Relaxed structures: Ir2Sn3

Films of Ir2Sn3 with (010) faces were cut to different thicknesses. Each has the bulk's composition, and bare surfaces. The in-plane lattice was held at the bulk's, and all atoms relaxed.

Ir2Sn3 (C2/c), relaxed in PBEsol:
{"group": "C2/c", "cell": {"a": 11.854, "b": 6.007, "c": 7.184, "beta": 123.42}, "sites": [["Ir", "8f", 0.0698, 0.2302, 0.4921], ["Sn", "4e", 0, 0.3942, 0.75], ["Sn", "8f", 0.188, 0.0933, 0.2785]]}

The (010) surface of Ir2Sn3 (C2/c), 6.0 Å film, relaxed in r2SCAN:
20
Lattice="9.9278 0.0312 0 -0.4527 7.1865 0 0 0 17.8858" pbc="T T F"
Sn 7.725 4.313 6.638
Sn 1.524 6.498 6.638
Ir 0.312 4.183 7.343
Ir 8.937 6.628 7.343
Sn 4.851 1.812 7.438
Ir 5.471 4.289 7.823
Ir 3.778 6.522 7.823
Sn 2.764 4.003 7.992
Sn 6.484 6.808 7.992
Sn -0.113 1.797 8.252
Sn -0.34 5.39 9.634
Sn 2.991 0.41 9.894
Sn 6.711 3.214 9.894
Ir 5.697 0.696 10.062
Ir 4.004 2.928 10.062
Sn 4.624 5.405 10.448
Ir 0.538 0.59 10.543
Ir 9.163 3.034 10.543
Sn 7.951 0.72 11.247
Sn 1.75 2.904 11.247

The (010) surface of Ir2Sn3 (C2/c), 6.0 Å film, relaxed in PBEsol:
20
Lattice="9.9161 -0.0002 0 -0.4748 7.1679 0 0 0 17.8858" pbc="T T F"
Sn 7.7 4.255 6.692
Sn 1.504 6.496 6.692
Sn 4.839 1.792 7.432
Ir 0.294 4.185 7.369
Ir 8.91 6.567 7.369
Ir 5.431 4.274 7.846
Ir 3.773 6.477 7.846
Sn 2.741 3.967 7.986
Sn 6.463 6.785 7.986
Sn -0.119 1.792 8.22
Sn -0.356 5.376 9.666
Sn 2.979 0.383 9.9
Sn 6.7 3.201 9.9
Ir 5.668 0.69 10.04
Ir 4.011 2.893 10.04
Ir 0.531 0.601 10.517
Ir 9.148 2.983 10.517
Sn 4.602 5.376 10.453
Sn 7.938 0.671 11.194
Sn 1.741 2.912 11.194

The (010) surface of Ir2Sn3 (C2/c), 9.0 Å film, relaxed in r2SCAN:
30
Lattice="9.9278 0.0312 0 -0.4527 7.1865 0 0 0 20.8893" pbc="T T F"
Sn 7.813 4.313 6.651
Sn 1.436 6.498 6.651
Sn 4.851 1.812 6.807
Ir 0.389 4.184 7.435
Ir 8.86 6.627 7.435
Ir 5.436 4.157 7.566
Ir 3.813 6.654 7.566
Sn -0.113 1.797 8.233
Sn 2.858 4.136 8.186
Sn 6.391 6.675 8.186
Sn 3.069 0.586 9.562
Sn 6.633 3.038 9.562
Sn -0.34 5.39 9.652
Ir 5.649 0.606 10.306
Ir 4.053 3.019 10.306
Ir 0.685 0.59 10.583
Ir 9.017 3.034 10.583
Sn 4.624 5.405 11.237
Sn 8.033 0.602 11.327
Sn 1.669 3.023 11.327
Sn 4.851 1.812 12.657
Sn 7.822 4.152 12.703
Sn 1.427 6.659 12.703
Ir 0.472 4.141 13.323
Ir 8.776 6.67 13.323
Ir 5.353 4.2 13.455
Ir 3.896 6.611 13.455
Sn -0.113 1.797 14.083
Sn 2.849 4.298 14.238
Sn 6.4 6.513 14.238

The (010) surface of Ir2Sn3 (C2/c), 9.0 Å film, relaxed in PBEsol:
30
Lattice="9.9161 -0.0002 0 -0.4748 7.1679 0 0 0 20.8893" pbc="T T F"
Sn 7.775 4.276 6.692
Sn 1.429 6.475 6.692
Sn 4.839 1.792 7.015
Ir 0.349 4.178 7.483
Ir 8.855 6.574 7.483
Ir 5.407 4.181 7.65
Ir 3.797 6.571 7.65
Sn 2.811 4.085 8.192
Sn 6.393 6.666 8.192
Sn -0.119 1.792 8.266
Sn 3.014 0.551 9.598
Sn 6.664 3.033 9.598
Sn -0.356 5.376 9.715
Ir 5.607 0.601 10.263
Ir 4.072 2.983 10.263
Ir 0.648 0.601 10.626
Ir 9.03 2.983 10.626
Sn 4.602 5.376 11.174
Sn 7.973 0.551 11.291
Sn 1.706 3.033 11.291
Sn 4.839 1.792 12.623
Sn 7.769 4.085 12.698
Sn 1.435 6.666 12.698
Ir 0.449 4.181 13.239
Ir 8.755 6.571 13.239
Ir 5.307 4.178 13.406
Ir 3.897 6.574 13.406
Sn -0.119 1.792 13.875
Sn 2.817 4.276 14.197
Sn 6.387 6.475 14.197

The (010) surface of Ir2Sn3 (C2/c), 12.0 Å film, relaxed in r2SCAN:
40
Lattice="9.9278 0.0312 0 -0.4527 7.1865 0 0 0 23.8927" pbc="T T F"
Sn 7.811 4.31 6.62
Sn 1.438 6.501 6.62
Sn 4.851 1.812 6.758
Ir 0.396 4.186 7.418
Ir 8.852 6.625 7.418
Ir 5.436 4.146 7.559
Ir 3.813 6.665 7.559
Sn -0.113 1.797 8.198
Sn 2.866 4.145 8.188
Sn 6.383 6.666 8.188
Sn 3.073 0.645 9.519
Sn 6.629 2.979 9.519
Sn -0.34 5.39 9.611
Ir 5.649 0.573 10.332
Ir 4.053 3.051 10.332
Ir 0.678 0.576 10.539
Ir 9.024 3.048 10.539
Sn 8.044 0.629 11.348
Sn 1.658 2.995 11.348
Sn 4.624 5.405 11.283
Sn 7.817 4.223 12.544
Sn 1.432 6.588 12.544
Sn 4.851 1.812 12.61
Ir 0.451 4.17 13.353
Ir 8.797 6.641 13.353
Ir 5.422 4.166 13.561
Ir 3.827 6.645 13.561
Sn -0.113 1.797 14.282
Sn 2.846 4.239 14.373
Sn 6.403 6.572 14.373
Sn 3.092 0.552 15.705
Sn 6.609 3.073 15.705
Sn -0.34 5.39 15.695
Ir 5.662 0.553 16.334
Ir 4.039 3.072 16.334
Ir 0.623 0.593 16.475
Ir 9.079 3.031 16.475
Sn 4.624 5.405 17.135
Sn 8.037 0.717 17.272
Sn 1.664 2.908 17.272

The (010) surface of Ir2Sn3 (C2/c), 12.0 Å film, relaxed in PBEsol:
40
Lattice="9.9161 -0.0002 0 -0.4748 7.1679 0 0 0 23.8927" pbc="T T F"
Sn 7.771 4.272 6.687
Sn 1.433 6.48 6.687
Sn 4.839 1.792 6.963
Ir 0.36 4.181 7.477
Ir 8.844 6.57 7.477
Ir 5.401 4.166 7.658
Ir 3.802 6.586 7.658
Sn -0.119 1.792 8.249
Sn 2.819 4.099 8.23
Sn 6.385 6.653 8.23
Sn 3.031 0.611 9.572
Sn 6.648 2.972 9.572
Sn -0.356 5.376 9.684
Ir 5.612 0.572 10.329
Ir 4.066 3.012 10.329
Ir 0.648 0.581 10.595
Ir 9.031 3.003 10.595
Sn 7.999 0.597 11.342
Sn 1.68 2.987 11.342
Sn 4.602 5.376 11.263
Sn 4.839 1.792 12.63
Sn 7.761 4.181 12.55
Sn 1.443 6.571 12.55
Ir 0.41 4.165 13.298
Ir 8.794 6.587 13.298
Ir 5.375 4.156 13.564
Ir 3.829 6.596 13.564
Sn -0.119 1.792 14.208
Sn 2.793 4.195 14.321
Sn 6.411 6.556 14.321
Sn -0.356 5.376 15.644
Sn 3.057 0.515 15.663
Sn 6.622 3.069 15.663
Ir 5.639 0.582 16.235
Ir 4.04 3.002 16.235
Ir 0.597 0.597 16.415
Ir 9.081 2.986 16.415
Sn 4.602 5.376 16.93
Sn 8.008 0.688 17.205
Sn 1.671 2.896 17.205
